Relaxed structures: B3N2P

In B3N2P, every B atom was replaced by Al or Ga. Each began in the structure of B3N2P, and the atoms and the lattice relaxed within its symmetry.

B3N2P (Imm2), relaxed in r2SCAN (VASP):
{"group": "Imm2", "cell": {"a": 2.788, "b": 8.422, "c": 3.948}, "sites": [["B", "2a", 0, 0, 0.942], ["B", "4d", 0, 0.3136, 0.025], ["N", "4d", 0, 0.1726, 0.7547], ["P", "2b", 0, 0.5, 0.7486]]}

Ga3N2P (Imm2), relaxed in r2SCAN (VASP):
{"group": "Imm2", "cell": {"a": 3.406, "b": 10.261, "c": 4.793}, "sites": [["Ga", "2a", 0, 0, 0.0596], ["Ga", "4d", 0, 0.3139, 0.9726], ["N", "4d", 0, 0.1721, 0.2492], ["P", "2b", 0, 0.5, 0.2468]]}

Ga3N2P (Imm2), relaxed in PBEsol (VASP):
{"group": "Imm2", "cell": {"a": 3.393, "b": 10.235, "c": 4.788}, "sites": [["Ga", "2a", 0, 0, 0.0614], ["Ga", "4d", 0, 0.3135, 0.972], ["N", "4d", 0, 0.1722, 0.2492], ["P", "2b", 0, 0.5, 0.2462]]}
